Relaxed structures: PtSSe

The amount of Cl in PtSSe was varied, by putting it in place of one S atom in cells of 27, 18 and 12 atoms. In each cell the atoms and the lattice relaxed.

Cl substituting for S in PtSSe (P3m1), 11.1% Cl, relaxed in PBE+D3(BJ):
{"group": "R3m", "cell": {"a": 11.043, "c": 14.39}, "sites": [["Cl", "3a", 0, 0, 0.2107], ["Pt", "9b", 0.1054, 0.5527, 0.7804], ["Pt", "9b", 0.1109, 0.2217, 0.4457], ["Pt", "9b", 0.111, 0.222, 0.7808], ["S", "3a", 0, 0, 0.5285], ["S", "3a", 0, 0, 0.8632], ["S", "18c", 0.0008, 0.335, 0.1956], ["Se", "9b", 0.2208, 0.1104, 0.0243], ["Se", "9b", 0.2213, 0.1106, 0.689], ["Se", "9b", 0.222, 0.444, 0.0211]]}

Cl substituting for S in PtSSe (P3m1), 16.7% Cl, relaxed in PBE+D3(BJ):
{"group": "P31m", "cell": {"a": 6.381, "c": 9.645}, "sites": [["Cl", "1a", 0, 0, 0.8606], ["Pt", "3c", 0, 0.6589, 0.0047], ["Pt", "3c", 0, 0.6654, 0.4894], ["S", "1a", 0, 0, 0.3646], ["S", "2b", "1/3", "2/3", 0.368], ["S", "2b", "1/3", "2/3", 0.8809], ["Se", "3c", 0, 0.3281, 0.1394], ["Se", "3c", 0, 0.3342, 0.6254]]}

Cl substituting for S in PtSSe (P3m1), 25% Cl, relaxed in PBE+D3(BJ):
12
Lattice="-3.6812 -0.0086 -4.8679 3.6812 -0.0086 -4.8679 3.6812 -6.3881 -0.0117" pbc="T T T"
Se 1.841 -3.198 -6.16
Se -0.029 -0.022 -6.124
Pt -0.052 -4.236 -4.879
Pt 3.733 -4.236 -4.879
Pt -1.841 -1.139 -4.822
Pt 1.841 -1.073 -4.83
S 5.522 -5.318 -3.673
S 0.01 -2.16 -3.643
S 3.671 -2.16 -3.643
Cl 1.841 -5.3 -3.491
Se 1.841 -3.171 -1.337
Se 0.029 -0.013 -1.256
